Relaxed structures: Al4Se3S

The amount of As in Al4Se3S was varied, by putting it in place of one S atom in cells of 72 and 32 atoms. In each cell the atoms and the lattice relaxed.

As substituting for S in Al4Se3S (P3m1), 11.1% As, relaxed in PBE+D3(BJ):
{"group": "R3m", "cell": {"a": 11.104, "c": 48.084}, "sites": [["Al", "3a", 0, 0, 0.0021], ["Al", "3a", 0, 0, 0.0554], ["Al", "3a", 0, 0, 0.3354], ["Al", "3a", 0, 0, 0.3887], ["Al", "3a", 0, 0, 0.6687], ["Al", "3a", 0, 0, 0.7219], ["Al", "9b", 0.1067, 0.5534, 0.2186], ["Al", "9b", 0.1073, 0.5536, 0.1648], ["Al", "9b", 0.1107, 0.5553, 0.8326], ["Al", "9b", 0.1108, 0.2216, 0.8864], ["Al", "9b", 0.1111, 0.2221, 0.2193], ["Al", "9b", 0.1111, 0.2222, 0.8332], ["Al", "18c", 0.0001, 0.3337, 0.3887], ["Al", "18c", 0.0001, 0.3332, 0.6687], ["As", "3a", 0, 0, 0.4757], ["S", "3a", 0, 0, 0.1457], ["S", "3a", 0, 0, 0.8126], ["S", "18c", 0.0041, 0.3334, 0.8122], ["Se", "3a", 0, 0, 0.244], ["Se", "3a", 0, 0, 0.5751], ["Se", "3a", 0, 0, 0.9113], ["Se", "9b", 0.1109, 0.2219, 0.4133], ["Se", "9b", 0.1109, 0.5555, 0.7466], ["Se", "9b", 0.111, 0.2219, 0.7466], ["Se", "9b", 0.111, 0.5555, 0.9775], ["Se", "9b", 0.111, 0.5555, 0.6442], ["Se", "9b", 0.1111, 0.2221, 0.644], ["Se", "18c", 0.0006, 0.3335, 0.2441]]}

As substituting for S in Al4Se3S (P3m1), 25% As, spin-polarized, relaxed in PBE+D3(BJ):
{"group": "P3m1", "cell": {"a": 7.439, "c": 15.964}, "sites": [["Al", "1a", 0, 0, 0.1665], ["Al", "1a", 0, 0, 0.3268], ["Al", "1c", "2/3", "1/3", 0.6759], ["Al", "1c", "2/3", "1/3", 0.8365], ["Al", "3d", 0.0007, 0.5003, 0.166], ["Al", "3d", 0.0008, 0.5004, 0.3267], ["Al", "3d", 0.1685, 0.3371, 0.8379], ["Al", "3d", 0.1686, 0.3373, 0.6762], ["As", "1a", 0, 0, 0.9036], ["S", "3d", 0.5, 0, 0.8963], ["Se", "1a", 0, 0, 0.6053], ["Se", "1c", "2/3", "1/3", 0.0932], ["Se", "1c", "2/3", "1/3", 0.3996], ["Se", "3d", 0.1663, 0.3325, 0.0926], ["Se", "3d", 0.1666, 0.3333, 0.4005], ["Se", "3d", 0.5005, 0.0009, 0.6013]]}
